Relaxed structures: MnNiGe

The amount of Al in strained MnNiGe was varied, by putting it in place of one Ge atom in cells of 36, 18 and 12 atoms. In each cell the atoms and the lattice normal to the strained plane relaxed.

MnNiGe (P63/mmc), under -2% of biaxial strain in the (0001) plane (on the ordered crystal's own axes), spin-polarized, relaxed in PBE (VASP):
{"group": "P6_3/mmc", "cell": {"a": 4.003, "c": 5.319}, "sites": [["Ge", "2c", "1/3", "2/3", 0.25], ["Mn", "2a", 0, 0, 0], ["Ni", "2d", "1/3", "2/3", 0.75]]}

Al substituting for Ge in MnNiGe (P63/mmc), under -2% of biaxial strain in the (0001) plane (on the ordered crystal's own axes), 8.33% Al, spin-polarized, relaxed in PBE (VASP):
{"group": "P-62m", "cell": {"a": 6.933, "c": 10.631}, "sites": [["Al", "1b", 0, 0, 0.5], ["Ge", "1a", 0, 0, 0], ["Ge", "2c", "1/3", "2/3", 0], ["Ge", "2d", "1/3", "2/3", 0.5], ["Ge", "6i", 0, 0.332, 0.2551], ["Mn", "6i", 0, 0.6659, 0.1252], ["Mn", "6i", 0, 0.6665, 0.3757], ["Ni", "2e", 0, 0, 0.2453], ["Ni", "3f", 0, 0.3332, 0], ["Ni", "3g", 0, 0.3347, 0.5], ["Ni", "4h", "1/3", "2/3", 0.247]]}

Al substituting for Ge in MnNiGe (P63/mmc), under -2% of biaxial strain in the (0001) plane (on the ordered crystal's own axes), 16.7% Al, spin-polarized, relaxed in PBE (VASP):
{"group": "R32", "cell": {"a": 6.933, "c": 15.895}, "sites": [["Al", "3a", 0, 0, 0], ["Ge", "6c", 0, 0, 0.3333], ["Ge", "9e", 0, 0.6655, 0.5], ["Mn", "18f", 0.0005, 0.3345, 0.7497], ["Ni", "3b", 0, 0, 0.5], ["Ni", "6c", 0, 0, 0.1685], ["Ni", "9d", 0, 0.6651, 0]]}

Al substituting for Ge in MnNiGe (P63/mmc), under -2% of biaxial strain in the (0001) plane (on the ordered crystal's own axes), 25% Al, spin-polarized, relaxed in PBE (VASP):
12
Lattice="-2.0015 3.4666 0 -2.0015 -3.4666 0 0 0 10.6381" pbc="T T T"
Mn 0 0 0.007
Ni -2.001 1.156 1.212
Ge -2.001 -1.156 1.492
Mn 0 0 2.689
Ni -2.001 -1.156 3.989
Al -2.001 1.156 3.989
Mn 0 0 5.289
Ge -2.001 -1.156 6.486
Ni -2.001 1.156 6.766
Mn 0 0 7.971
Ni -2.001 -1.156 9.308
Ge -2.001 1.156 9.308
